Relaxed structures: Al3BNP3

Biaxial strain was applied to Al3BNP3 in the (010) plane. Positive strain is tensile. Indices refer to the conventional cell of the ordered crystal (Cm). The atoms and the rest of the lattice relaxed, so that the only stress is the imposed one.

Al3BNP3 (Cm), relaxed in r2SCAN (VASP):
{"group": "Cm", "cell": {"a": 11.677, "b": 3.503, "c": 6.172, "beta": 99.04}, "sites": [["Al", "2a", 0.2453, 0.5, 0.2622], ["Al", "2a", 0.2755, 0, 0.7334], ["Al", "2a", 0.4903, 0.5, 0.9491], ["B", "2a", 0.4926, 0, 0.5514], ["N", "2a", 0.4421, 0, 0.7812], ["P", "2a", 0.1677, 0.5, 0.5724], ["P", "2a", 0.1899, 0, 0.0415], ["P", "2a", 0.4464, 0.5, 0.3587]]}

Al3BNP3 (Cm), relaxed in PBEsol (GPAW):
{"group": "Cm", "cell": {"a": 11.693, "b": 3.495, "c": 6.16, "beta": 98.99}, "sites": [["Al", "2a", 0.2456, 0.5, 0.2628], ["Al", "2a", 0.2761, 0, 0.7294], ["Al", "2a", 0.49, 0.5, 0.9508], ["B", "2a", 0.492, 0, 0.5535], ["N", "2a", 0.443, 0, 0.7807], ["P", "2a", 0.1656, 0.5, 0.572], ["P", "2a", 0.1903, 0, 0.0389], ["P", "2a", 0.4474, 0.5, 0.3619]]}

Al3BNP3 (Cm), -2% biaxial strain in the (010) plane, relaxed in r2SCAN (VASP):
{"group": "Cm", "cell": {"a": 11.445, "b": 3.547, "c": 6.048, "beta": 99.04}, "sites": [["Al", "2a", 0.245, 0.5, 0.258], ["Al", "2a", 0.2754, 0, 0.7299], ["Al", "2a", 0.488, 0.5, 0.9519], ["B", "2a", 0.4933, 0, 0.5529], ["N", "2a", 0.4426, 0, 0.784], ["P", "2a", 0.1685, 0.5, 0.5735], ["P", "2a", 0.1896, 0, 0.0415], ["P", "2a", 0.4475, 0.5, 0.3583]]}

Al3BNP3 (Cm), -2% biaxial strain in the (010) plane, relaxed in PBEsol (GPAW):
{"group": "Cm", "cell": {"a": 11.459, "b": 3.542, "c": 6.037, "beta": 98.99}, "sites": [["Al", "2a", 0.2452, 0.5, 0.2579], ["Al", "2a", 0.2761, 0, 0.7252], ["Al", "2a", 0.4874, 0.5, 0.9537], ["B", "2a", 0.4927, 0, 0.555], ["N", "2a", 0.4436, 0, 0.7845], ["P", "2a", 0.1665, 0.5, 0.573], ["P", "2a", 0.1899, 0, 0.0383], ["P", "2a", 0.4486, 0.5, 0.3624]]}

Al3BNP3 (Cm), -1% biaxial strain in the (010) plane, relaxed in r2SCAN (VASP):
{"group": "Cm", "cell": {"a": 11.562, "b": 3.524, "c": 6.11, "beta": 99.04}, "sites": [["Al", "2a", 0.2452, 0.5, 0.2603], ["Al", "2a", 0.2754, 0, 0.7318], ["Al", "2a", 0.4892, 0.5, 0.9507], ["B", "2a", 0.493, 0, 0.552], ["N", "2a", 0.4424, 0, 0.7824], ["P", "2a", 0.168, 0.5, 0.573], ["P", "2a", 0.1898, 0, 0.0416], ["P", "2a", 0.447, 0.5, 0.3583]]}

Al3BNP3 (Cm), -1% biaxial strain in the (010) plane, relaxed in PBEsol (GPAW):
{"group": "Cm", "cell": {"a": 11.576, "b": 3.517, "c": 6.098, "beta": 98.99}, "sites": [["Al", "2a", 0.2454, 0.5, 0.2605], ["Al", "2a", 0.2761, 0, 0.7274], ["Al", "2a", 0.4887, 0.5, 0.9524], ["B", "2a", 0.4924, 0, 0.5541], ["N", "2a", 0.4433, 0, 0.7824], ["P", "2a", 0.166, 0.5, 0.5726], ["P", "2a", 0.1901, 0, 0.0387], ["P", "2a", 0.448, 0.5, 0.3619]]}

Al3BNP3 (Cm), +1% biaxial strain in the (010) plane, relaxed in r2SCAN (VASP):
{"group": "Cm", "cell": {"a": 11.795, "b": 3.484, "c": 6.233, "beta": 99.04}, "sites": [["Al", "2a", 0.2455, 0.5, 0.2639], ["Al", "2a", 0.2755, 0, 0.7348], ["Al", "2a", 0.4915, 0.5, 0.9471], ["B", "2a", 0.4922, 0, 0.551], ["N", "2a", 0.4419, 0, 0.7802], ["P", "2a", 0.1675, 0.5, 0.5718], ["P", "2a", 0.1901, 0, 0.0415], ["P", "2a", 0.4459, 0.5, 0.3596]]}

Al3BNP3 (Cm), +1% biaxial strain in the (010) plane, relaxed in PBEsol (GPAW):
{"group": "Cm", "cell": {"a": 11.81, "b": 3.474, "c": 6.222, "beta": 98.99}, "sites": [["Al", "2a", 0.2458, 0.5, 0.2649], ["Al", "2a", 0.2762, 0, 0.7314], ["Al", "2a", 0.491, 0.5, 0.9487], ["B", "2a", 0.4917, 0, 0.553], ["N", "2a", 0.4427, 0, 0.7791], ["P", "2a", 0.1653, 0.5, 0.5716], ["P", "2a", 0.1904, 0, 0.039], ["P", "2a", 0.4469, 0.5, 0.3624]]}

Al3BNP3 (Cm), +2% biaxial strain in the (010) plane, relaxed in r2SCAN (VASP):
{"group": "Cm", "cell": {"a": 11.912, "b": 3.468, "c": 6.295, "beta": 99.04}, "sites": [["Al", "2a", 0.2456, 0.5, 0.2654], ["Al", "2a", 0.2754, 0, 0.7361], ["Al", "2a", 0.4926, 0.5, 0.9446], ["B", "2a", 0.4917, 0, 0.5508], ["N", "2a", 0.4418, 0, 0.7794], ["P", "2a", 0.1674, 0.5, 0.5712], ["P", "2a", 0.1902, 0, 0.0415], ["P", "2a", 0.4454, 0.5, 0.3609]]}

Al3BNP3 (Cm), +2% biaxial strain in the (010) plane, relaxed in PBEsol (GPAW):
{"group": "Cm", "cell": {"a": 11.927, "b": 3.457, "c": 6.283, "beta": 98.99}, "sites": [["Al", "2a", 0.2459, 0.5, 0.2666], ["Al", "2a", 0.2761, 0, 0.7328], ["Al", "2a", 0.4922, 0.5, 0.9463], ["B", "2a", 0.4912, 0, 0.5527], ["N", "2a", 0.4425, 0, 0.7779], ["P", "2a", 0.165, 0.5, 0.5711], ["P", "2a", 0.1907, 0, 0.0392], ["P", "2a", 0.4464, 0.5, 0.3633]]}

Al3BNP3 (Cm), +2% biaxial strain in the (010) plane, other dimensions held, relaxed in r2SCAN (VASP):
{"group": "Cm", "cell": {"a": 11.912, "b": 3.503, "c": 6.295, "beta": 99.04}, "sites": [["Al", "2a", 0.2454, 0.5, 0.2646], ["Al", "2a", 0.2752, 0, 0.7357], ["Al", "2a", 0.4924, 0.5, 0.9446], ["B", "2a", 0.4919, 0, 0.5513], ["N", "2a", 0.4417, 0, 0.779], ["P", "2a", 0.1678, 0.5, 0.5718], ["P", "2a", 0.1903, 0, 0.0423], ["P", "2a", 0.4454, 0.5, 0.3607]]}

Al3BNP3 (Cm), +2% biaxial strain in the (010) plane, other dimensions held, relaxed in PBEsol (GPAW):
{"group": "Cm", "cell": {"a": 11.927, "b": 3.495, "c": 6.283, "beta": 98.99}, "sites": [["Al", "2a", 0.2457, 0.5, 0.2657], ["Al", "2a", 0.2758, 0, 0.7326], ["Al", "2a", 0.4919, 0.5, 0.9459], ["B", "2a", 0.4914, 0, 0.5532], ["N", "2a", 0.4425, 0, 0.7776], ["P", "2a", 0.1655, 0.5, 0.5717], ["P", "2a", 0.1907, 0, 0.0401], ["P", "2a", 0.4464, 0.5, 0.3633]]}
